Relaxed structures: InBi5

In InBi5, every In atom was replaced by Ga or Sn. Each began in the structure of InBi5, and the atoms and the lattice relaxed within its symmetry.

InBi5 (P-62m), unstable to distortion according to a learned potential, relaxed in PBE (SIESTA):
{"group": "P-62m", "cell": {"a": 6.166, "c": 5.813}, "sites": [["Bi", "2d", "1/3", "2/3", 0.5], ["Bi", "3f", 0, 0.3158, 0], ["In", "1b", 0, 0, 0.5]]}

GaBi5 (P-62m), unstable to distortion according to a learned potential, relaxed in PBE (SIESTA):
{"group": "P-62m", "cell": {"a": 6.138, "c": 5.707}, "sites": [["Bi", "2d", "1/3", "2/3", 0.5], ["Bi", "3f", 0, 0.3108, 0], ["Ga", "1b", 0, 0, 0.5]]}

SnBi5 (P-62m), unstable to distortion according to a learned potential, relaxed in PBE (SIESTA) (doubtful: the k-mesh, or the interpolation on it, may be too coarse):
{"group": "P-62m", "cell": {"a": 6.199, "c": 5.751}, "sites": [["Bi", "2d", "1/3", "2/3", 0.5], ["Bi", "3f", 0, 0.3229, 0], ["Sn", "1b", 0, 0, 0.5]]}
